Relaxed structures: YCuO2

Biaxial strain was applied to YCuO2 in the (10-10) plane. Positive strain is tensile. The atoms and the rest of the lattice relaxed, so that the only stress is the imposed one.

YCuO2 (P63/mmc), relaxed in r2SCAN (VASP):
{"group": "P6_3/mmc", "cell": {"a": 3.531, "c": 11.368}, "sites": [["Cu", "2c", "1/3", "2/3", 0.25], ["O", "4f", "1/3", "2/3", 0.0902], ["Y", "2a", 0, 0, 0]]}

YCuO2 (P63/mmc), -2.4% biaxial strain in the (10-10) plane, relaxed in r2SCAN (VASP):
{"group": "Cmcm", "cell": {"a": 3.446, "b": 6.243, "c": 11.095}, "sites": [["Cu", "4c", 0, 0.331, 0.75], ["O", "8f", 0, 0.33, 0.5888], ["Y", "4a", 0, 0, 0]]}

YCuO2 (P63/mmc), -2.4% biaxial strain in the (10-10) plane, relaxed in PBEsol (Quantum ESPRESSO):
{"group": "Cmcm", "cell": {"a": 3.428, "b": 6.215, "c": 10.998}, "sites": [["Cu", "4c", 0, 0.3314, 0.75], ["O", "8f", 0, 0.3297, 0.5884], ["Y", "4a", 0, 0, 0]]}

YCuO2 (P63/mmc), -1.2% biaxial strain in the (10-10) plane, relaxed in r2SCAN (VASP):
{"group": "Cmcm", "cell": {"a": 3.489, "b": 6.178, "c": 11.232}, "sites": [["Cu", "4c", 0, 0.3319, 0.75], ["O", "8f", 0, 0.3317, 0.5895], ["Y", "4a", 0, 0, 0]]}

YCuO2 (P63/mmc), -1.2% biaxial strain in the (10-10) plane, relaxed in PBEsol (Quantum ESPRESSO):
{"group": "Cmcm", "cell": {"a": 3.47, "b": 6.148, "c": 11.133}, "sites": [["Cu", "4c", 0, 0.3322, 0.75], ["O", "8f", 0, 0.3315, 0.5892], ["Y", "4a", 0, 0, 0]]}

YCuO2 (P63/mmc), +1.2% biaxial strain in the (10-10) plane, relaxed in r2SCAN (VASP):
{"group": "Cmcm", "cell": {"a": 3.573, "b": 6.054, "c": 11.504}, "sites": [["Cu", "4c", 0, 0.3346, 0.75], ["O", "8f", 0, 0.3349, 0.5909], ["Y", "4a", 0, 0, 0]]}

YCuO2 (P63/mmc), +1.2% biaxial strain in the (10-10) plane, relaxed in PBEsol (Quantum ESPRESSO):
{"group": "Cmcm", "cell": {"a": 3.554, "b": 6.02, "c": 11.404}, "sites": [["Cu", "4c", 0, 0.3345, 0.75], ["O", "8f", 0, 0.3351, 0.5907], ["Y", "4a", 0, 0, 0]]}

YCuO2 (P63/mmc), +2.4% biaxial strain in the (10-10) plane, relaxed in r2SCAN (VASP):
{"group": "Cmcm", "cell": {"a": 3.616, "b": 5.994, "c": 11.641}, "sites": [["Cu", "4c", 0, 0.3359, 0.75], ["O", "8f", 0, 0.3364, 0.5915], ["Y", "4a", 0, 0, 0]]}

YCuO2 (P63/mmc), +2.4% biaxial strain in the (10-10) plane, relaxed in PBEsol (Quantum ESPRESSO):
{"group": "Cmcm", "cell": {"a": 3.596, "b": 5.958, "c": 11.539}, "sites": [["Cu", "4c", 0, 0.3358, 0.75], ["O", "8f", 0, 0.3367, 0.5913], ["Y", "4a", 0, 0, 0]]}

YCuO2 (P63/mmc), +2.4% biaxial strain in the (10-10) plane, other dimensions held, relaxed in r2SCAN (VASP):
{"group": "Cmcm", "cell": {"a": 3.616, "b": 6.116, "c": 11.641}, "sites": [["Cu", "4c", 0, 0.3338, 0.75], ["O", "8f", 0, 0.3346, 0.591], ["Y", "4a", 0, 0, 0]]}

YCuO2 (P63/mmc), +2.4% biaxial strain in the (10-10) plane, other dimensions held, relaxed in PBEsol (Quantum ESPRESSO):
{"group": "Cmcm", "cell": {"a": 3.596, "b": 6.083, "c": 11.539}, "sites": [["Cu", "4c", 0, 0.3343, 0.75], ["O", "8f", 0, 0.3348, 0.5908], ["Y", "4a", 0, 0, 0]]}
